Relaxed structures: Ti3TaWC5

One point defect at a time was put into Ti3TaWC5: C vacancy (site 4 of 5); Ti vacancy (site 2 of 3); Ta vacancy. The perfect cell has 40 atoms. Its lattice was held, and the atoms relaxed.

A neutral C vacancy (site 4 of 5) in Ti3TaWC5 (R3m), 40-atom cell, relaxed in r2SCAN:
{"group": "R3m", "cell": {"a": 6.164, "c": 37.79}, "sites": [["C", "3a", 0, 0, 0.0978], ["C", "3a", 0, 0, 0.3004], ["C", "3a", 0, 0, 0.5009], ["C", "3a", 0, 0, 0.9009], ["C", "9b", 0.0005, 0.5002, 0.5009], ["C", "9b", 0.0009, 0.5004, 0.6996], ["C", "9b", 0.0017, 0.5009, 0.3006], ["C", "9b", 0.1668, 0.3336, 0.2338], ["C", "9b", 0.1671, 0.3342, 0.4321], ["Ta", "3a", 0, 0, 0.7992], ["Ta", "9b", 0.1672, 0.3343, 0.1333], ["Ti", "3a", 0, 0, 0.2013], ["Ti", "3a", 0, 0, 0.3984], ["Ti", "3a", 0, 0, 0.6008], ["Ti", "9b", 0.0006, 0.5003, 0.201], ["Ti", "9b", 0.0019, 0.5009, 0.6001], ["Ti", "9b", 0.1719, 0.3438, 0.7331], ["W", "3a", 0, 0, 0.0004], ["W", "9b", 0.0122, 0.5061, 0.9989]]}

A neutral C vacancy (site 4 of 5) in Ti3TaWC5 (R3m), 40-atom cell, relaxed in PBEsol:
{"group": "R3m", "cell": {"a": 6.126, "c": 37.53}, "sites": [["C", "3a", 0, 0, 0.0977], ["C", "3a", 0, 0, 0.3003], ["C", "3a", 0, 0, 0.5012], ["C", "3a", 0, 0, 0.9009], ["C", "9b", 0.0005, 0.5003, 0.5011], ["C", "9b", 0.0009, 0.5004, 0.6997], ["C", "9b", 0.0016, 0.5008, 0.3003], ["C", "9b", 0.1668, 0.3337, 0.2339], ["C", "9b", 0.167, 0.3341, 0.432], ["Ta", "3a", 0, 0, 0.7994], ["Ta", "9b", 0.1671, 0.3342, 0.1333], ["Ti", "3a", 0, 0, 0.2013], ["Ti", "3a", 0, 0, 0.3985], ["Ti", "3a", 0, 0, 0.6006], ["Ti", "9b", 0.0005, 0.5003, 0.201], ["Ti", "9b", 0.0018, 0.5009, 0.6001], ["Ti", "9b", 0.1717, 0.3434, 0.7331], ["W", "3a", 0, 0, 0.0004], ["W", "9b", 0.0109, 0.5055, 0.9989]]}

A neutral Ti vacancy (site 2 of 3) in Ti3TaWC5 (R3m), 40-atom cell, relaxed in r2SCAN (doubtful: the cell's symmetry or starting geometry may have kept it from a lower structure):
{"group": "R3m", "cell": {"a": 6.164, "c": 37.79}, "sites": [["C", "3a", 0, 0, 0.0994], ["C", "3a", 0, 0, 0.2996], ["C", "3a", 0, 0, 0.5014], ["C", "3a", 0, 0, 0.6992], ["C", "3a", 0, 0, 0.9001], ["C", "9b", 0, 0.5, 0.6995], ["C", "9b", 0.0013, 0.5006, 0.0989], ["C", "9b", 0.0066, 0.5033, 0.4994], ["C", "9b", 0.1676, 0.3352, 0.6337], ["C", "9b", 0.172, 0.3441, 0.235], ["Ta", "3a", 0, 0, 0.8], ["Ta", "9b", 0.0049, 0.5024, 0.8017], ["Ti", "3a", 0, 0, 0.3991], ["Ti", "3a", 0, 0, 0.6001], ["Ti", "9b", 0.0024, 0.5012, 0.2014], ["Ti", "9b", 0.167, 0.3341, 0.7325], ["Ti", "9b", 0.1696, 0.3391, 0.9315], ["W", "3a", 0, 0, 0.9999], ["W", "9b", 0.0025, 0.5012, 0.9999]]}

A neutral Ti vacancy (site 2 of 3) in Ti3TaWC5 (R3m), 40-atom cell, relaxed in PBEsol (doubtful: the cell's symmetry or starting geometry may have kept it from a lower structure):
{"group": "R3m", "cell": {"a": 6.126, "c": 37.53}, "sites": [["C", "3a", 0, 0, 0.0992], ["C", "3a", 0, 0, 0.2994], ["C", "3a", 0, 0, 0.5017], ["C", "3a", 0, 0, 0.6993], ["C", "3a", 0, 0, 0.9002], ["C", "9b", 0, 0.5, 0.6996], ["C", "9b", 0.0009, 0.5005, 0.0989], ["C", "9b", 0.0052, 0.5026, 0.5], ["C", "9b", 0.1674, 0.3348, 0.6333], ["C", "9b", 0.1712, 0.3423, 0.2348], ["Ta", "3a", 0, 0, 0.8], ["Ta", "9b", 0.0041, 0.5021, 0.8016], ["Ti", "3a", 0, 0, 0.3991], ["Ti", "3a", 0, 0, 0.6001], ["Ti", "9b", 0.0019, 0.5009, 0.2013], ["Ti", "9b", 0.1671, 0.3342, 0.7325], ["Ti", "9b", 0.1691, 0.3382, 0.9316], ["W", "3a", 0, 0, 0.9998], ["W", "9b", 0.002, 0.501, 0.9998]]}

A neutral Ta vacancy in Ti3TaWC5 (R3m), 40-atom cell, relaxed in r2SCAN (doubtful: the cell's symmetry or starting geometry may have kept it from a lower structure):
{"group": "R3m", "cell": {"a": 6.164, "c": 37.79}, "sites": [["C", "3a", 0, 0, 0.0995], ["C", "3a", 0, 0, 0.3003], ["C", "3a", 0, 0, 0.5006], ["C", "3a", 0, 0, 0.6998], ["C", "3a", 0, 0, 0.9], ["C", "9b", 0.0021, 0.5011, 0.6992], ["C", "9b", 0.0096, 0.5048, 0.0982], ["C", "9b", 0.1667, 0.3333, 0.6333], ["C", "9b", 0.1672, 0.3343, 0.2342], ["C", "9b", 0.1712, 0.3423, 0.8349], ["Ta", "9b", 0.0008, 0.5004, 0.8004], ["Ti", "3a", 0, 0, 0.2014], ["Ti", "3a", 0, 0, 0.3989], ["Ti", "3a", 0, 0, 0.5994], ["Ti", "9b", 0.0006, 0.5003, 0.5997], ["Ti", "9b", 0.0062, 0.5031, 0.4009], ["Ti", "9b", 0.1694, 0.3387, 0.5329], ["W", "3a", 0, 0, 0.9998], ["W", "9b", 0.1677, 0.3354, 0.333]]}

A neutral Ta vacancy in Ti3TaWC5 (R3m), 40-atom cell, relaxed in PBEsol (doubtful: the cell's symmetry or starting geometry may have kept it from a lower structure):
{"group": "R3m", "cell": {"a": 6.126, "c": 37.53}, "sites": [["C", "3a", 0, 0, 0.0993], ["C", "3a", 0, 0, 0.3001], ["C", "3a", 0, 0, 0.5009], ["C", "3a", 0, 0, 0.6998], ["C", "3a", 0, 0, 0.9001], ["C", "9b", 0.0017, 0.5008, 0.6995], ["C", "9b", 0.0076, 0.5038, 0.0983], ["C", "9b", 0.1667, 0.3334, 0.6331], ["C", "9b", 0.167, 0.334, 0.234], ["C", "9b", 0.1701, 0.3401, 0.8349], ["Ta", "9b", 0.0007, 0.5003, 0.8004], ["Ti", "3a", 0, 0, 0.2015], ["Ti", "3a", 0, 0, 0.3988], ["Ti", "3a", 0, 0, 0.5995], ["Ti", "9b", 0.0008, 0.5004, 0.5997], ["Ti", "9b", 0.0053, 0.5026, 0.4007], ["Ti", "9b", 0.1689, 0.3378, 0.5331], ["W", "3a", 0, 0, 0.9997], ["W", "9b", 0.1675, 0.3349, 0.333]]}
